Relaxed structures: Ba3Y4O9

The amount of Au in Ba3Y4O9 was varied, by putting it in place of one Y atom (site 4 of 4) in cells of 64 and 16 atoms. In each cell the atoms and the lattice relaxed.

Au substituting for Y (site 4 of 4) in Ba3Y4O9 (R3), 6.25% Au, spin-polarized, relaxed in PBEsol:
{"group": "R3", "cell": {"a": 12.059, "c": 25.278}, "sites": [["Au", "3a", 0, 0, 0.6342], ["Ba", "3a", 0, 0, 0.3347], ["Ba", "3a", 0, 0, 0.5024], ["Ba", "3a", 0, 0, 0.9328], ["Ba", "9b", 0.0164, 0.5082, 0.3342], ["Ba", "9b", 0.1665, 0.8261, 0.8344], ["Ba", "9b", 0.1717, 0.8271, 0.2585], ["O", "9b", 0.0057, 0.2889, 0.9146], ["O", "9b", 0.0081, 0.721, 0.4737], ["O", "9b", 0.0091, 0.2173, 0.4708], ["O", "9b", 0.0438, 0.1706, 0.0268], ["O", "9b", 0.0501, 0.1586, 0.1403], ["O", "9b", 0.0573, 0.6803, 0.0291], ["O", "9b", 0.0654, 0.8971, 0.5827], ["O", "9b", 0.1115, 0.4439, 0.0247], ["O", "9b", 0.1192, 0.6725, 0.5859], ["O", "9b", 0.1626, 0.0754, 0.691], ["O", "9b", 0.1653, 0.1238, 0.2525], ["O", "9b", 0.1761, 0.0452, 0.8019], ["Y", "3a", 0, 0, 0.075], ["Y", "3a", 0, 0, 0.2014], ["Y", "3a", 0, 0, 0.7578], ["Y", "9b", 0.0008, 0.4988, 0.7611], ["Y", "9b", 0.0011, 0.4999, 0.6355], ["Y", "9b", 0.0025, 0.5047, 0.0743], ["Y", "9b", 0.1647, 0.3377, 0.5314]]}

Au substituting for Y (site 4 of 4) in Ba3Y4O9 (R3), 6.25% Au, spin-polarized, relaxed in r2SCAN:
{"group": "R3", "cell": {"a": 12.157, "c": 25.426}, "sites": [["Au", "3a", 0, 0, 0.6343], ["Ba", "3a", 0, 0, 0.3349], ["Ba", "3a", 0, 0, 0.5021], ["Ba", "3a", 0, 0, 0.9315], ["Ba", "9b", 0.0164, 0.5078, 0.3343], ["Ba", "9b", 0.1666, 0.826, 0.8341], ["Ba", "9b", 0.1713, 0.827, 0.2565], ["O", "9b", 0.0052, 0.2869, 0.915], ["O", "9b", 0.0082, 0.7229, 0.4739], ["O", "9b", 0.0084, 0.2193, 0.4714], ["O", "9b", 0.0453, 0.1708, 0.0271], ["O", "9b", 0.0535, 0.1592, 0.1407], ["O", "9b", 0.0588, 0.68, 0.0292], ["O", "9b", 0.0659, 0.8981, 0.5827], ["O", "9b", 0.1105, 0.4425, 0.0252], ["O", "9b", 0.1175, 0.6719, 0.5856], ["O", "9b", 0.1622, 0.0755, 0.6911], ["O", "9b", 0.1656, 0.1219, 0.2525], ["O", "9b", 0.1757, 0.0467, 0.8022], ["Y", "3a", 0, 0, 0.075], ["Y", "3a", 0, 0, 0.2014], ["Y", "3a", 0, 0, 0.7578], ["Y", "9b", 0.0007, 0.499, 0.7611], ["Y", "9b", 0.0011, 0.4999, 0.6355], ["Y", "9b", 0.0024, 0.5043, 0.0742], ["Y", "9b", 0.1647, 0.3378, 0.5315]]}

Au substituting for Y (site 4 of 4) in Ba3Y4O9 (R3), 6.25% Au, spin-polarized, relaxed in HSE06:
{"group": "R3", "cell": {"a": 12.127, "c": 25.393}, "sites": [["Au", "3a", 0, 0, 0.6344], ["Ba", "3a", 0, 0, 0.3344], ["Ba", "3a", 0, 0, 0.5028], ["Ba", "3a", 0, 0, 0.9322], ["Ba", "9b", 0.0157, 0.5078, 0.3339], ["Ba", "9b", 0.1663, 0.8268, 0.8346], ["Ba", "9b", 0.1713, 0.8275, 0.2575], ["O", "9b", 0.0046, 0.2872, 0.9152], ["O", "9b", 0.0084, 0.7216, 0.4736], ["O", "9b", 0.0089, 0.2185, 0.4712], ["O", "9b", 0.0456, 0.171, 0.0269], ["O", "9b", 0.0504, 0.1586, 0.1401], ["O", "9b", 0.0585, 0.68, 0.0292], ["O", "9b", 0.0642, 0.8966, 0.5831], ["O", "9b", 0.1114, 0.443, 0.0253], ["O", "9b", 0.1181, 0.6717, 0.5855], ["O", "9b", 0.1618, 0.0737, 0.691], ["O", "9b", 0.1655, 0.1222, 0.2522], ["O", "9b", 0.1762, 0.0468, 0.8019], ["Y", "3a", 0, 0, 0.0748], ["Y", "3a", 0, 0, 0.201], ["Y", "3a", 0, 0, 0.7578], ["Y", "9b", 0.0007, 0.4989, 0.7612], ["Y", "9b", 0.001, 0.4998, 0.6356], ["Y", "9b", 0.0023, 0.5043, 0.0742], ["Y", "9b", 0.1647, 0.3373, 0.5314]]}

Au substituting for Y (site 4 of 4) in Ba3Y4O9 (R3), 25% Au, spin-polarized, relaxed in PBEsol (doubtful):
16
Lattice="5.9877 0 0 2.9938 -5.1855 0 0 3.457 -8.4145" pbc="T T T"
Ba 2.994 -1.728 -8.31
Y 5.988 0 -7.617
O 4.677 -1.15 -6.29
O 7.639 -0.56 -6.29
O 5.647 1.71 -6.29
Ba 2.994 1.728 -5.896
Au 2.994 -1.728 -5.001
Ba 5.988 0 -4.208
O 4.329 -2.782 -3.572
O 7.401 -2.358 -3.572
O 3.239 -0.045 -3.572
Y 5.988 -3.457 -2.305
Y 2.994 -1.728 -1.905
O 4.352 -3.022 -0.742
O 7.182 -2.258 -0.742
O 3.435 0.094 -0.742

Au substituting for Y (site 4 of 4) in Ba3Y4O9 (R3), 25% Au, spin-polarized, relaxed in r2SCAN:
16
Lattice="6.0364 0 0 3.0182 -5.2276 0 0 3.4851 -8.4606" pbc="T T T"
Ba 3.018 -1.743 -8.364
Y 6.036 0 -7.656
O 4.7 -1.14 -6.323
O 7.692 -0.587 -6.323
O 5.717 1.727 -6.323
Ba 3.018 1.743 -5.956
Au 3.018 -1.743 -5.027
Ba 6.036 0 -4.223
O 4.376 -2.78 -3.589
O 7.477 -2.4 -3.589
O 3.238 -0.047 -3.589
Y 6.036 -3.485 -2.32
Y 3.018 -1.743 -1.914
O 4.396 -3.027 -0.742
O 7.253 -2.293 -0.742
O 3.442 0.093 -0.742

Au substituting for Y (site 4 of 4) in Ba3Y4O9 (R3), 25% Au, spin-polarized, relaxed in HSE06:
16
Lattice="6.0208 0 0 3.0104 -5.2141 0 0 3.4761 -8.4377" pbc="T T T"
Ba 3.01 -1.738 -8.329
Y 6.021 0 -7.637
O 4.692 -1.15 -6.302
O 7.681 -0.576 -6.302
O 5.689 1.725 -6.302
Ba 3.01 1.738 -5.93
Au 3.01 -1.738 -5.011
Ba 6.021 0 -4.221
O 4.353 -2.783 -3.582
O 7.455 -2.378 -3.582
O 3.244 -0.053 -3.582
Y 6.021 -3.476 -2.317
Y 3.01 -1.738 -1.906
O 4.382 -3.032 -0.746
O 7.225 -2.279 -0.746
O 3.445 0.097 -0.746
